Computed properties of Sr2Ta2O7 (C2/m)

Sr2Ta2O7 was derived from Ca2Ta2O7 (C2/m) by replacing Ca by Sr.

How was it computed?
Our DFT code relaxed the cell in r2SCAN, with our DFT code's soft PAW datasets, plane waves to 500 eV, Gaussian smearing of 0.02 eV. That geometry also served for the hybrid HSE06 (VASP).

Computing times, on virtual CPUs of a shared AMD EPYC server
Method | k-points | One run
r2SCAN (our DFT code) | 5×5×5 | 66 s on 1 CPU
r2SCAN (VASP) | 5×5×5 | not given
mBJ (VASP) | 5×5×5 | not given
mTASK (VASP) | 5×5×5 | not given
HSE06 (VASP) | 3×3×3 | not given
HSE03+SOC (our DFT code) | 3×3×3 | 3.5 min on 2 CPUs
HSE06+BSE (VASP) | 4×4×4 | not given
One run is the wall time to compute the 11-atom cell from scratch, at fixed geometry with those k-points, plus any analysis of its bands, orbitals and charges, which differs between methods. Semilocal runs correct the energies, forces and stresses of HSE03+SOC (our DFT code) for a coarse k-mesh, and a single run's time leaves them out. The time of a method with +BSE in its name includes its semilocal bands and screening, but not the run whose gap it borrows.

For the thermal conductivity, force constants were fitted to randomly displaced supercells, with k-meshes of their own, for the phonons' Boltzmann equation with three-phonon, four-phonon and isotope scattering. The crystal is perfect, ordered and at its 0 K volume, and conduction and scattering by electrons are left out. With r2SCAN or PBEsol, half of about 90 measured crystals came within a fifth and nine in ten within a factor of 2, not counting the softest and most anharmonic, for which no value is given. Heat that tunnels between modes is added, by Wigner's formula. Where vibrations are sensitive to thermal motion, as here, PBEsol has typically come out a sixth too low. A learned potential lacks long-range dipole forces, and is typically 10 to 25% from DFT.

What does the calculation predict?
Property | r2SCAN | HSE06
Band gap (eV) | 5.08 | 6.14
Formation energy (eV/atom) | −3.222 | n/a
Volume per atom (Å³) | 17.82 | n/a
Mean lattice thermal conductivity at 300 K (W/(m K)) | 3.29 | n/a

In r2SCAN the gap is indirect; the valence edge is mainly O p; the conduction edge is mainly Ta d. Excitons were added by the Bethe-Salpeter equation (HSE06+BSE, in VASP), on PBEsol bands moved rigidly to the gap of HSE06. In tests, such excitons' binding energies lay up to 35% above those of published calculations. The ions are held still. In a polar crystal their screening weakens the real binding, at times severalfold if it is well under 1 eV. The equation's k-mesh and limited bands can put its refractive index 5% off, or 10% near the absorption edge. HSE06's gap is often 1 to 3 eV too narrow in a wide-gap crystal, and about 1 eV in a thin film, which puts the excitons too low by as much, and an index up to 15% too high. In HSE06+BSE, the lowest direct exciton's binding energy is 1.64 eV, the lowest bright exciton's energy is 4.68 eV and the mean refractive index at 589 nm is 1.89. The binding energy counts from the smallest direct gap, and that exciton is dark or weak.

What is known of its stability?
At 0 K, r2SCAN finds no imaginary vibration at the zone centre.

Where are the atoms?
The crystal is monoclinic (C2/m). Its primitive cell in POSCAR format:
Sr2Ta2O7
1.0
3.4113 -5.176 -0.0408
3.4113 5.176 -0.0408
-1.1098 0 5.5648
O Sr Ta
7 2 2
Direct
0 0 0.5
0.4347 0.4347 0.6979
0.5653 0.5653 0.3021
0.074 0.3722 0.213
0.926 0.6278 0.787
0.6278 0.926 0.787
0.3722 0.074 0.213
0.6862 0.3138 0
0.3138 0.6862 0
0.251 0.251 0.3928
0.749 0.749 0.6072